Relaxed structures: NiTa2O6

In NiTa2O6, one Ni atom in 4 was replaced by Cr, Fe or Ga. All runs used one cell of 36 atoms, in which the atoms and the lattice relaxed.

NiTa2O6 (P42/mnm), spin-polarized, relaxed in PBEsol:
{"group": "P4_2/mnm", "cell": {"a": 4.727, "c": 8.998}, "sites": [["Ni", "2a", 0, 0, 0], ["O", "4f", 0.1925, 0.8075, 0.5], ["O", "8j", 0.2026, 0.7974, 0.1719], ["Ta", "4e", 0, 0, 0.3307]]}

Cr substituting for Ni in NiTa2O6 (P42/mnm), 1 in 4, spin-polarized, relaxed in PBEsol:
{"group": "Immm", "cell": {"a": 6.68, "b": 6.685, "c": 17.98}, "sites": [["Cr", "2a", 0, 0, 0], ["Ni", "2c", 0, 0, 0.5], ["Ni", "4j", 0, 0.5, 0.2503], ["O", "4g", 0, 0.3043, 0], ["O", "4h", 0, 0.3071, 0.5], ["O", "8l", 0, 0.2958, 0.1635], ["O", "8l", 0, 0.2975, 0.3367], ["O", "8m", 0.1934, 0, 0.2499], ["O", "8m", 0.1978, 0, 0.0825], ["O", "8m", 0.2039, 0, 0.4141], ["Ta", "4i", 0, 0, 0.1686], ["Ta", "4i", 0, 0, 0.3357], ["Ta", "4j", 0, 0.5, 0.086], ["Ta", "4j", 0, 0.5, 0.4162]]}

Fe substituting for Ni in NiTa2O6 (P42/mnm), 1 in 4, spin-polarized, relaxed in PBEsol:
{"group": "Immm", "cell": {"a": 6.698, "b": 6.703, "c": 18.007}, "sites": [["Fe", "2a", 0, 0, 0], ["Ni", "2c", 0, 0, 0.5], ["Ni", "4j", 0, 0.5, 0.2497], ["O", "4e", 0.1929, 0.5, 0.5], ["O", "4f", 0.1917, 0.5, 0], ["O", "8l", 0, 0.1923, 0.2507], ["O", "8l", 0, 0.2034, 0.0871], ["O", "8l", 0, 0.2038, 0.4144], ["O", "8m", 0.2031, 0.5, 0.3362], ["O", "8m", 0.2034, 0.5, 0.1638], ["Ta", "4i", 0, 0, 0.1672], ["Ta", "4i", 0, 0, 0.3354], ["Ta", "4j", 0, 0.5, 0.0847], ["Ta", "4j", 0, 0.5, 0.4144]]}

Ga substituting for Ni in NiTa2O6 (P42/mnm), 1 in 4, spin-polarized, relaxed in PBEsol:
{"group": "Immm", "cell": {"a": 6.675, "b": 6.692, "c": 18.012}, "sites": [["Ga", "2a", 0, 0, 0], ["Ni", "2c", 0, 0, 0.5], ["Ni", "4j", 0, 0.5, 0.2504], ["O", "4g", 0, 0.3065, 0], ["O", "4h", 0, 0.3074, 0.5], ["O", "8l", 0, 0.2956, 0.1634], ["O", "8l", 0, 0.2971, 0.3368], ["O", "8m", 0.194, 0, 0.2502], ["O", "8m", 0.1975, 0, 0.0829], ["O", "8m", 0.2039, 0, 0.4142], ["Ta", "4i", 0, 0, 0.1699], ["Ta", "4i", 0, 0, 0.3363], ["Ta", "4j", 0, 0.5, 0.0861], ["Ta", "4j", 0, 0.5, 0.4163]]}
